Relaxed structures: Ti8Fe6IrRh

In Ti8Fe6IrRh, every Rh atom was replaced by Co or Pt. Each began in the structure of Ti8Fe6IrRh, and the atoms and the lattice relaxed within its symmetry.

Ti8Fe6IrRh (I4/mmm), spin-polarized, relaxed in r2SCAN+rVV10 (doubtful):
{"group": "I4/mmm", "cell": {"a": 4.225, "c": 24.103}, "sites": [["Fe", "4e", 0, 0, 0.1257], ["Fe", "4e", 0, 0, 0.2501], ["Fe", "4e", 0, 0, 0.3743], ["Ir", "2b", 0, 0, 0.5], ["Rh", "2a", 0, 0, 0], ["Ti", "8g", 0, 0.5, 0.0678], ["Ti", "8g", 0, 0.5, 0.1892]]}

Ti8Fe6CoIr (I4/mmm), spin-polarized, relaxed in PBEsol:
{"group": "I4/mmm", "cell": {"a": 4.153, "c": 23.674}, "sites": [["Co", "2a", 0, 0, 0], ["Fe", "4e", 0, 0, 0.1267], ["Fe", "4e", 0, 0, 0.2502], ["Fe", "4e", 0, 0, 0.3735], ["Ir", "2b", 0, 0, 0.5], ["Ti", "8g", 0, 0.5, 0.0662], ["Ti", "8g", 0, 0.5, 0.1888]]}

Ti8Fe6CoIr (I4/mmm), spin-polarized, relaxed in r2SCAN+rVV10 (doubtful):
{"group": "I4/mmm", "cell": {"a": 4.205, "c": 23.868}, "sites": [["Co", "2a", 0, 0, 0], ["Fe", "4e", 0, 0, 0.1258], ["Fe", "4e", 0, 0, 0.2502], ["Fe", "4e", 0, 0, 0.3742], ["Ir", "2b", 0, 0, 0.5], ["Ti", "8g", 0, 0.5, 0.0661], ["Ti", "8g", 0, 0.5, 0.1887]]}

Ti8Fe6IrPt (I4/mmm), relaxed in PBEsol:
{"group": "I4/mmm", "cell": {"a": 4.104, "c": 24.777}, "sites": [["Fe", "4e", 0, 0, 0.1314], ["Fe", "4e", 0, 0, 0.2503], ["Fe", "4e", 0, 0, 0.3697], ["Ir", "2b", 0, 0, 0.5], ["Pt", "2a", 0, 0, 0], ["Ti", "8g", 0, 0.5, 0.0715], ["Ti", "8g", 0, 0.5, 0.1908]]}

Ti8Fe6IrPt (I4/mmm), relaxed in r2SCAN+rVV10:
{"group": "I4/mmm", "cell": {"a": 4.142, "c": 24.647}, "sites": [["Fe", "4e", 0, 0, 0.131], ["Fe", "4e", 0, 0, 0.2504], ["Fe", "4e", 0, 0, 0.3707], ["Ir", "2b", 0, 0, 0.5], ["Pt", "2a", 0, 0, 0], ["Ti", "8g", 0, 0.5, 0.0709], ["Ti", "8g", 0, 0.5, 0.1906]]}

Ti8Fe6IrPt (I4/mmm), relaxed in HSE06:
{"group": "I4/mmm", "cell": {"a": 4.166, "c": 24.419}, "sites": [["Fe", "4e", 0, 0, 0.1306], ["Fe", "4e", 0, 0, 0.2505], ["Fe", "4e", 0, 0, 0.3717], ["Ir", "2b", 0, 0, 0.5], ["Pt", "2a", 0, 0, 0], ["Ti", "8g", 0, 0.5, 0.0707], ["Ti", "8g", 0, 0.5, 0.1904]]}

Ti8Fe6IrPt (I4/mmm), relaxed in HISS:
{"group": "I4/mmm", "cell": {"a": 4.173, "c": 24.213}, "sites": [["Fe", "4e", 0, 0, 0.1298], ["Fe", "4e", 0, 0, 0.2503], ["Fe", "4e", 0, 0, 0.372], ["Ir", "2b", 0, 0, 0.5], ["Pt", "2a", 0, 0, 0], ["Ti", "8g", 0, 0.5, 0.0702], ["Ti", "8g", 0, 0.5, 0.1902]]}
